Hexagonal BeScTa2Si2 from first principles

BeScTa2Si2 was modelled from BeScHf2Si2 (P-6m2; itself made from ZrBeSi by substitution) by replacing Hf by Ta.

Structure relaxed by PBE in the program VASP. Also run on that structure: r2SCAN (VASP). Relaxed separately: the machine-learned potential PET-OMat-S.

Computing times, on virtual CPUs of a shared server
Method | k-points | One run
PBE (VASP) | 11×11×6 | 2.1 min on 1 CPU
r2SCAN (VASP) | 11×11×6 | 3.7 min on 2 CPUs
PET-OMat-S | n/a | under 1 s on 1 CPU
One run is the wall time to compute the 6-atom cell from scratch, at fixed geometry with those k-points, plus any analysis of its bands, orbitals and charges, which differs between methods.

A machine-learned potential finds that this structure, once disturbed, distorts and gains at least 381 meV per atom. The density of states is a broadened average over interpolated bands, and can be 20% or more from the value at the Fermi level itself.

Hexagonal, P-6m2 (No. 187), with a = 4.440 Å, c = 5.494 Å
Be 1f (2/3, 1/3, 1/2)
Si 1e (2/3, 1/3, 0), 1d (1/3, 2/3, 1/2)
Sc 1c (1/3, 2/3, 0)
Ta 2g (0, 0, 0.260)

Property | Method and value
Volume per atom (Å³) | PBE gives 15.64, PET-OMat-S gives 15.68
Bulk modulus (GPa) | PET-OMat-S gives 136
Density of states at E_F (states/eV per atom) | PBE gives 0.72, r2SCAN gives 0.64

It has no band gap in PBE, and the states at the Fermi level are mainly Ta d and Sc d.

At 0 K, PET-OMat-S finds it unstable, with imaginary vibration at the zone centre (down to 103i cm⁻¹).